Sr3Mg2Cd2La (I4mm)

Sr3Mg2Cd2La was derived from Ba3Mg4La (P4/mmm) by replacing Ba by Sr, then replacing 50% of the Mg by Cd in an ordered pattern.

We optimised the atoms and lattice with plane-wave r2SCAN in VASP, keeping the symmetry. For comparison we relaxed it with PBEsol (VASP) and the machine-learned potential PET-MAD-S 1.6.

Computing times, on virtual CPUs of a shared Intel Xeon server
Method | k-points | One run
r2SCAN (VASP) | 5×5×5 | 3.7 min on 12 CPUs
PBEsol (VASP) | 5×5×5 | 3.5 min on 8 CPUs
OFR2 (VASP) | 5×5×5 | 25 min on 6 CPUs
PET-MAD-S 1.6 | n/a | under 1 s on 1 CPU
One run is the wall time to compute the 16-atom cell from scratch, at fixed geometry with those k-points, plus any analysis of its bands, orbitals and charges, which differs between methods.

The density of states is a broadened average over interpolated bands, and can be 20% or more from the value at the Fermi level itself.

data_Sr3Mg2Cd2La
_symmetry_space_group_name_H-M 'I4mm'
_symmetry_Int_Tables_number 107
_cell_length_a 5.754
_cell_length_b 5.754
_cell_length_c 32.514
_cell_angle_alpha 90
_cell_angle_beta 90
_cell_angle_gamma 90
loop_
_atom_site_label
_atom_site_fract_x
_atom_site_fract_y
_atom_site_fract_z
Cd1 0 0 0.0625
Mg1 0 0 0.5623
Cd2 0 0 0.4393
Mg2 0 0 0.936
Mg3 0 0 0.1927
Cd3 0 0 0.6933
Cd4 0 0 0.3053
Mg4 0 0 0.8087
Sr1 0 0.5 0.5
Sr2 0 0.5 0.1271
Sr3 0 0.5 0.3728
La1 0 0.5 0.25

At 0 K, PET-MAD-S 1.6 finds no imaginary vibration in a supercell of 64 atoms. Its r2SCAN energy of mixing from Sr3Mg4La and Sr3Cd4La in the P4/mmm structure is +10 meV/atom.

Property | Method and value
Formation energy (eV/atom) | r2SCAN gives −0.200, PBEsol gives −0.180, PET-MAD-S 1.6 gives −0.199
Volume per atom (Å³) | r2SCAN gives 33.64, PBEsol gives 32.00, PET-MAD-S 1.6 gives 33.41
Bulk modulus (GPa) | PET-MAD-S 1.6 gives 25
Density of states within 0.4 eV of E_F (states/eV per atom) | r2SCAN gives 0.84, PBEsol gives 0.85

It has no band gap in r2SCAN, and the states at the Fermi level are mainly La d, Sr d and Cd p.